Relaxed structures: Zr3RuZn2

In Zr3RuZn2, every Ru atom was replaced by Fe or Co. Each began in the structure of Zr3RuZn2, and the atoms and the lattice relaxed within its symmetry.

Zr3RuZn2 (P4/mmm), relaxed in r2SCAN+rVV10 (our DFT code):
{"group": "P4/mmm", "cell": {"a": 3.288, "c": 9.888}, "sites": [["Ru", "1d", 0.5, 0.5, 0.5], ["Zn", "2h", 0.5, 0.5, 0.1681], ["Zr", "1a", 0, 0, 0], ["Zr", "2g", 0, 0, 0.3381]]}

Zr3RuZn2 (P4/mmm), relaxed in HSEsol (our DFT code):
{"group": "P4/mmm", "cell": {"a": 3.261, "c": 9.896}, "sites": [["Ru", "1d", 0.5, 0.5, 0.5], ["Zn", "2h", 0.5, 0.5, 0.1684], ["Zr", "1a", 0, 0, 0], ["Zr", "2g", 0, 0, 0.3392]]}

Zr3RuZn2 (P4/mmm), relaxed in LDA (SIESTA):
{"group": "P4/mmm", "cell": {"a": 3.255, "c": 9.611}, "sites": [["Ru", "1d", 0.5, 0.5, 0.5], ["Zn", "2h", 0.5, 0.5, 0.1674], ["Zr", "1a", 0, 0, 0], ["Zr", "2g", 0, 0, 0.337]]}

Zr3FeZn2 (P4/mmm), spin-polarized, relaxed in PBEsol (our DFT code):
{"group": "P4/mmm", "cell": {"a": 3.236, "c": 9.767}, "sites": [["Fe", "1d", 0.5, 0.5, 0.5], ["Zn", "2h", 0.5, 0.5, 0.1721], ["Zr", "1a", 0, 0, 0], ["Zr", "2g", 0, 0, 0.3463]]}

Zr3FeZn2 (P4/mmm), spin-polarized, relaxed in r2SCAN+rVV10 (our DFT code):
{"group": "P4/mmm", "cell": {"a": 3.279, "c": 9.826}, "sites": [["Fe", "1d", 0.5, 0.5, 0.5], ["Zn", "2h", 0.5, 0.5, 0.1714], ["Zr", "1a", 0, 0, 0], ["Zr", "2g", 0, 0, 0.3446]]}

Zr3FeZn2 (P4/mmm), spin-polarized, relaxed in HSE06 (our DFT code):
{"group": "P4/mmm", "cell": {"a": 3.309, "c": 9.997}, "sites": [["Fe", "1d", 0.5, 0.5, 0.5], ["Zn", "2h", 0.5, 0.5, 0.1695], ["Zr", "1a", 0, 0, 0], ["Zr", "2g", 0, 0, 0.3432]]}

Zr3FeZn2 (P4/mmm), spin-polarized, relaxed in HSEsol (our DFT code):
{"group": "P4/mmm", "cell": {"a": 3.273, "c": 9.84}, "sites": [["Fe", "1d", 0.5, 0.5, 0.5], ["Zn", "2h", 0.5, 0.5, 0.1703], ["Zr", "1a", 0, 0, 0], ["Zr", "2g", 0, 0, 0.3445]]}

Zr3FeZn2 (P4/mmm), spin-polarized, relaxed in LDA (SIESTA):
{"group": "P4/mmm", "cell": {"a": 3.198, "c": 9.637}, "sites": [["Fe", "1d", 0.5, 0.5, 0.5], ["Zn", "2h", 0.5, 0.5, 0.1727], ["Zr", "1a", 0, 0, 0], ["Zr", "2g", 0, 0, 0.3459]]}

Zr3CoZn2 (P4/mmm), not the ground state, relaxed in PBEsol (our DFT code) (doubtful):
{"group": "P4/mmm", "cell": {"a": 3.239, "c": 9.726}, "sites": [["Co", "1d", 0.5, 0.5, 0.5], ["Zn", "2h", 0.5, 0.5, 0.1726], ["Zr", "1a", 0, 0, 0], ["Zr", "2g", 0, 0, 0.346]]}

Zr3CoZn2 (P4/mmm), not the ground state, relaxed in r2SCAN+rVV10 (our DFT code) (doubtful):
{"group": "P4/mmm", "cell": {"a": 3.255, "c": 9.797}, "sites": [["Co", "1d", 0.5, 0.5, 0.5], ["Zn", "2h", 0.5, 0.5, 0.1726], ["Zr", "1a", 0, 0, 0], ["Zr", "2g", 0, 0, 0.3455]]}

Zr3CoZn2 (P4/mmm), not the ground state, relaxed in HSE06 (our DFT code) (doubtful):
{"group": "P4/mmm", "cell": {"a": 3.263, "c": 9.865}, "sites": [["Co", "1d", 0.5, 0.5, 0.5], ["Zn", "2h", 0.5, 0.5, 0.1734], ["Zr", "1a", 0, 0, 0], ["Zr", "2g", 0, 0, 0.3471]]}

Zr3CoZn2 (P4/mmm), not the ground state, relaxed in HSEsol (our DFT code) (doubtful):
{"group": "P4/mmm", "cell": {"a": 3.234, "c": 9.757}, "sites": [["Co", "1d", 0.5, 0.5, 0.5], ["Zn", "2h", 0.5, 0.5, 0.1736], ["Zr", "1a", 0, 0, 0], ["Zr", "2g", 0, 0, 0.347]]}

Zr3CoZn2 (P4/mmm), not the ground state, relaxed in LDA (SIESTA) (doubtful):
{"group": "P4/mmm", "cell": {"a": 3.205, "c": 9.573}, "sites": [["Co", "1d", 0.5, 0.5, 0.5], ["Zn", "2h", 0.5, 0.5, 0.1733], ["Zr", "1a", 0, 0, 0], ["Zr", "2g", 0, 0, 0.3457]]}
